Y2Sc2GaN5 (I4/mmm)

Y2Sc2GaN5 was derived from Y2Sc2AlN5 (I4/mmm; itself made from ScN by substitution) by replacing Al by Ga.

We optimised the atoms and lattice with plane-wave PBE in VASP, keeping the symmetry. For comparison we relaxed it with the machine-learned potential PET-OMAD-S.

Computing times, on virtual CPUs of a shared server
Method | k-points | One run
PBE (VASP) | 9×9×9 | 4.7 min on 2 CPUs
PET-OMAD-S | n/a | under 1 s on 1 CPU
One run is the wall time to compute the 10-atom cell from scratch, at fixed geometry with those k-points, plus any analysis of its bands, orbitals and charges, which differs between methods.

A machine-learned potential finds that this structure, once disturbed, distorts and gains at least 20 meV per atom.

Tetragonal, I4/mmm (No. 139), with a = 3.345 Å, c = 22.729 Å
N 4e (0, 0, 0.3056), 4e (0, 0, 0.0903), 2b (0, 0, 1/2)
Ga 2a (0, 0, 0)
Sc 4e (0, 0, 0.4091)
Y 4e (0, 0, 0.1946)

Y has 6 N at 2.37 to 2.52 Å; Sc has 6 N at 2.07 to 2.37 Å; Ga has 6 N at 2.05 to 2.37 Å.

At 0 K, PET-OMAD-S finds it unstable, with imaginary vibration at the zone centre (down to 186i cm⁻¹).

Property | Method and value
Band gap (eV) | PBE gives 0.27
Formation energy (eV/atom) | PBE gives −1.374, PET-OMAD-S gives −1.541
Volume per atom (Å³) | PBE gives 12.72, PET-OMAD-S gives 12.29
Bulk modulus (GPa) | PET-OMAD-S gives 175

The PBE gap is so narrow that the bands may be crossed or inverted.